Relaxed structures: Ga2AlP2As

In Ga2AlP2As, one P atom in 8 (next to 3 Al and 1 Ga) was replaced by Si or Ge. All runs used one cell of 24 atoms, in which the atoms and the lattice relaxed.

Si substituting for P (next to 3 Al and 1 Ga) in Ga2AlP2As (P3m1), 1 in 8, spin-polarized, relaxed in PBE (VASP):
{"group": "P3m1", "cell": {"a": 7.911, "c": 9.736}, "sites": [["Al", "1b", "1/3", "2/3", 0.9981], ["Al", "3d", 0.3367, 0.1684, 0.0014], ["As", "1c", "2/3", "1/3", 0.5857], ["As", "3d", 0.1668, 0.3336, 0.5791], ["Ga", "1a", 0, 0, 0.6773], ["Ga", "1c", "2/3", "1/3", 0.3311], ["Ga", "3d", 0.0013, 0.5007, 0.6757], ["Ga", "3d", 0.1672, 0.3343, 0.3239], ["P", "1b", "1/3", "2/3", 0.2429], ["P", "3d", 0.0003, 0.5002, 0.9207], ["P", "3d", 0.3364, 0.1682, 0.2473], ["Si", "1a", 0, 0, 0.9204]]}

Ge substituting for P (next to 3 Al and 1 Ga) in Ga2AlP2As (P3m1), 1 in 8, spin-polarized, relaxed in PBE (VASP):
{"group": "P3m1", "cell": {"a": 7.914, "c": 9.762}, "sites": [["Al", "1b", "1/3", "2/3", 0.9986], ["Al", "3d", 0.3405, 0.1702, 0.0033], ["As", "1c", "2/3", "1/3", 0.5862], ["As", "3d", 0.1673, 0.3346, 0.5784], ["Ga", "1a", 0, 0, 0.6738], ["Ga", "1c", "2/3", "1/3", 0.3327], ["Ga", "3d", 0.0012, 0.5006, 0.6752], ["Ga", "3d", 0.1675, 0.335, 0.324], ["Ge", "1a", 0, 0, 0.9201], ["P", "1b", "1/3", "2/3", 0.2421], ["P", "3d", 0.0008, 0.5004, 0.92], ["P", "3d", 0.3369, 0.1685, 0.2479]]}
